TmCr2Mn2Fe8 (Immm)

The starting structure is that of ErRe2Fe10 (Immm), with Er replaced by Tm, Re replaced by Mn, and the Fe on one of its sites replaced by Cr.

VASP relaxed the atoms and the lattice in PBE, with PBE PAW potentials (Cr_pv, Mn_pv, Fe_pv, Tm_3), a 520 eV cutoff, Gaussian smearing of 0.1 eV and 6×6×6 k-points along the computed cell's own vectors. The spins are collinear and spin–orbit coupling is left out, so no moment has an orbital part. An atom's moment is the part within a sphere round it, so the atoms' moments needn't add up to the cell's. In a test, such moments on V to Ni lay typically 0.2 to 0.4 μB from measured ordered moments.

Computing times, on virtual CPUs of a shared Intel Xeon server
Method | k-points | Work | Runs | Total CPU time
PBE (VASP) | 6×6×6 | 1 cell of 13 atoms, relaxed | 7 | 56 h
A total includes any relaxation, mostly from another method's geometry, and further runs for band edges, spin states, other properties or references, whose cells and meshes can differ.

The 4f electrons of Tm are frozen in the core, as in Tm³⁺, so no computed moment includes theirs. By Hund's rules the free ion has 7 μB, from spin and orbit together, and a crystal's field can lower that. The PBE formation energy is against the pure elements, each relaxed by the same method, and has no fitted corrections. In a test on known compounds, such values lay typically 0.05 eV per atom from measured enthalpies, and over 0.18 in one case of ten.

The crystal is orthorhombic, Immm (No. 71), with a = 4.688 Å, b = 8.265 Å, c = 8.341 Å. These and the sites are of the conventional cell, and the computed one has 13 atoms.

Element | Site | Position | Spin moment in PBE, without the 4f electrons of Tm (μB)
Cr | 4h | 1/2, 0.2180, 0 | −1.98
Mn | 4i | 0, 0, 0.3721 | −0.20
Fe | 4j | 1/2, 0, 0.2293 | 1.83
Fe | 8k | 1/4, 1/4, 1/4 | 1.62
Fe | 4g | 0, 0.3565, 0 | 2.23
Tm | 2a | 0, 0, 0 | −0.32

Property | Method and value
Net spin moment of the 13-atom cell, without the 4f electrons of Tm | PBE gives 9.59 μB
Formation energy | PBE gives 0.022 eV/atom
Volume | PBE gives 12.43 Å³ per atom

In PBE the state given has antiparallel spins that don't cancel, and no gap or one of under 0.1 eV. Its spins started with sizes of 3 μB on Cr, 4 μB on Mn and 3 μB on Fe. The crystal was first relaxed from a start with parallel spins, and one other pattern of signs was then tried at that geometry. That ended with much the same moments as the first. An order that wasn't tried may lie lower. The relaxation kept the symmetry of the atoms and their starting spins. Any distortions of under 0.02 Å were then averaged out.

As the formation energy is positive, the crystal is unstable against its elements in this method.